YFeCrSi2 (I-4m2)

The starting structure is a calculated one from the Alexandria database (agm005018485).

Quantum ESPRESSO relaxed the cell in PBEsol, with GBRV 1.5 ultrasoft PBEsol pseudopotentials, cutoffs of 40 Ry for the orbitals and 320 Ry for the density, and Gaussian smearing of 0.1 eV. That geometry also served for TASK (VASP). A copy was also relaxed with the machine-learned potential PET-OMat-S and r2SCAN (VASP).

Computing times, on virtual CPUs of a shared Intel Xeon server
Method | k-points | One run
PBEsol (Quantum ESPRESSO) | 10×10×10 | 78 s on 8 CPUs
TASK (VASP) | 10×10×10 | not given
r2SCAN (VASP) | 10×10×10 | not given
PET-OMat-S | n/a | under 1 s on 1 CPU
PBEsol+DMFT (w2dynamics) | 10×10×10 | not given
One run is the wall time to compute the 5-atom cell from scratch, at fixed geometry with those k-points, plus any analysis of its bands, orbitals and charges, which differs between methods. DMFT's k-points and times are for primitive cells, which can have fewer atoms, and one run covers its bands and all the iterations of its loop.

TASK is a meta-GGA for band gaps, whose exchange depends strongly on the kinetic energy density, with LDA correlation. The density of states is a broadened average over interpolated bands, and can be 20% or more from the value at the Fermi level itself. Bulk YFeCrSi2 was computed with parallel spins. At its relaxed geometry under PBEsol, one antiparallel start ends within 15 meV per magnetic atom, so the true order is left open.

The crystal is tetragonal, I-4m2 (No. 119), with a = 3.864 Å, c = 10.174 Å. Its sites are Si 4e (0, 0, 0.3789); Cr 2c (0, 1/2, 1/4); Fe 2d (1/2, 0, 1/4); Y 2a (0, 0, 0).

Property | Method and value
Formation energy (eV/atom) | PBEsol gives −0.592, PET-OMat-S gives −0.558
Spin moment per atom (μB) | PBEsol gives 0.57, TASK gives 0.81, r2SCAN gives 0.78
Volume per atom (Å³) | PBEsol gives 15.19, PET-OMat-S gives 15.73
Bulk modulus (GPa) | PET-OMat-S gives 121
Density of states at E_F (states/eV per atom) | PBEsol gives 0.74, TASK gives 0.56, r2SCAN gives 0.47
Shear modulus (GPa) | PET-OMat-S gives 67
Debye temperature from elasticity (K) | PET-OMat-S gives 468

It has no band gap in PBEsol, and the states at the Fermi level are mainly Fe d and Cr d. Dynamical mean-field theory (PBEsol+DMFT in w2dynamics; U = 4.5 eV and J = 0.7 eV on Cr d; U = 6.6 eV and J = 0.82 eV on Fe d) describes the paramagnet at 600 K. Such results depend on U and J. The paramagnet is a bad metal, in which d electrons of Cr scatter too strongly to form quasiparticles, so it has no mass enhancement. It has unscreened d moments of up to 1.9 μB.

At 0 K, PBEsol in the program VASP finds no imaginary vibration at the zone centre.